Computed properties of La2AlTe (Cmcm)

La2AlTe was built from La2InTe (Cmcm) by replacing In by Al.

How was it computed?
r2SCAN: meta-GGA DFT, gave the structure
HSE06: hybrid DFT, relaxed for itself
PBEsol: plane-wave DFT, relaxed for itself

Computing times, on virtual CPUs of a shared AMD EPYC server
Method | k-points | One run
r2SCAN | 8×7×7 | 1.8 min on 1 CPU
PBEsol | 8×7×7 | 80 s on 1 CPU
r2SCAN+D4 | 8×7×7 | 77 s on 1 CPU
HSE06 | 7×6×6 | 48 s on 8 CPUs
One run is the wall time to compute the 8-atom cell from scratch, at fixed geometry with those k-points, plus any analysis of its bands, orbitals and charges, which differs between methods.

HSE06 tends to make a metal's bands too wide and its moments too large, so a GGA is often nearer to measurement. The density of states is a broadened average over interpolated bands, and can be 20% or more from the value at the Fermi level itself.

Where are the atoms?
data_La2AlTe
_symmetry_space_group_name_H-M 'Cmcm'
_symmetry_Int_Tables_number 63
_cell_length_a 4.71
_cell_length_b 24.814
_cell_length_c 4.451
_cell_angle_alpha 90
_cell_angle_beta 90
_cell_angle_gamma 90
loop_
_atom_site_label
_atom_site_fract_x
_atom_site_fract_y
_atom_site_fract_z
Al1 0 0.5339 0.25
Te1 0 0.1918 0.75
La1 0 0.0621 0.75
La2 0 0.6767 0.25

What does the calculation predict?
Formation energy (eV/atom): r2SCAN gives −1.128, HSE06 gives −1.153, PBEsol gives −0.948
Volume per atom (Å³): r2SCAN gives 32.51, HSE06 gives 32.13, PBEsol gives 31.01
Bulk modulus (GPa): PBEsol gives 54
Density of states at E_F (states/eV per atom): r2SCAN gives 0.69, HSE06 gives 0.52, PBEsol gives 0.86
Shear modulus (GPa): PBEsol gives 27
Debye temperature from elasticity (K): PBEsol gives 226

It has no band gap in r2SCAN, and the states at the Fermi level are mainly La d. It has none in HSE06 either.

What is known of its stability?
At 0 K, r2SCAN finds no imaginary vibration at the zone centre.